Relaxed structures: PbN3Br

In PbN3Br, a fraction x of the Pb atoms was replaced by Ge. Every composition used one cell of 10 atoms with 2 of these sites, and the atoms and the lattice relaxed.

PbN3Br (P21/m), relaxed in PBEsol (VASP):
{"group": "P2_1/m", "cell": {"a": 5.475, "b": 4.272, "c": 7.729, "beta": 100.98}, "sites": [["Br", "2e", 0.2656, 0.25, 0.5492], ["N", "2e", 0.1313, 0.75, 0.8824], ["N", "2e", 0.3452, 0.75, 0.8687], ["N", "2e", 0.4438, 0.25, 0.1415], ["Pb", "2e", 0.1637, 0.75, 0.2529]]}

PbN3Br (P21/m), relaxed in TM (VASP):
{"group": "P2_1/m", "cell": {"a": 5.479, "b": 4.339, "c": 7.683, "beta": 101.72}, "sites": [["Br", "2e", 0.2673, 0.25, 0.5522], ["N", "2e", 0.1323, 0.75, 0.8816], ["N", "2e", 0.3483, 0.75, 0.8717], ["N", "2e", 0.4394, 0.25, 0.1346], ["Pb", "2e", 0.1605, 0.75, 0.2511]]}

PbGeN6Br2 (Pm), unstable to distortion according to a learned potential, relaxed in r2SCAN (VASP):
{"group": "Pm", "cell": {"a": 5.767, "b": 4.095, "c": 7.754, "beta": 98.91}, "sites": [["Br", "1a", 0.2526, 0, 0.5227], ["Br", "1b", 0.7311, 0.5, 0.448], ["Ge", "1b", 0.0657, 0.5, 0.2836], ["N", "1a", 0.4603, 0, 0.1313], ["N", "1a", 0.6597, 0, 0.1294], ["N", "1a", 0.8705, 0, 0.1271], ["N", "1b", 0.1528, 0.5, 0.8685], ["N", "1b", 0.3577, 0.5, 0.8595], ["N", "1b", 0.5578, 0.5, 0.8528], ["Pb", "1a", 0.8919, 0, 0.777]]}

PbGeN6Br2 (Pm), unstable to distortion according to a learned potential, relaxed in HSE06 (VASP) (doubtful: it relaxed to a cell whose proportions differ from the given one's by over 8%):
{"group": "Pm", "cell": {"a": 6.149, "b": 4.009, "c": 7.902, "beta": 95.77}, "sites": [["Br", "1a", 0.2359, 0, 0.5106], ["Br", "1b", 0.7345, 0.5, 0.4631], ["Ge", "1b", 0.0363, 0.5, 0.2764], ["N", "1a", 0.4831, 0, 0.1385], ["N", "1a", 0.6689, 0, 0.1399], ["N", "1a", 0.8669, 0, 0.141], ["N", "1b", 0.1577, 0.5, 0.8638], ["N", "1b", 0.3511, 0.5, 0.8534], ["N", "1b", 0.5363, 0.5, 0.8455], ["Pb", "1a", 0.9293, 0, 0.7679]]}

GeN3Br (P21/m), unstable to distortion according to a learned potential, relaxed in r2SCAN (VASP):
{"group": "P2_1/m", "cell": {"a": 6.406, "b": 3.664, "c": 8.069, "beta": 92.99}, "sites": [["Br", "2e", 0.2523, 0.25, 0.5242], ["Ge", "2e", 0.0074, 0.75, 0.2616], ["N", "2e", 0.1513, 0.75, 0.8493], ["N", "2e", 0.3429, 0.75, 0.8496], ["N", "2e", 0.4782, 0.25, 0.1501]]}
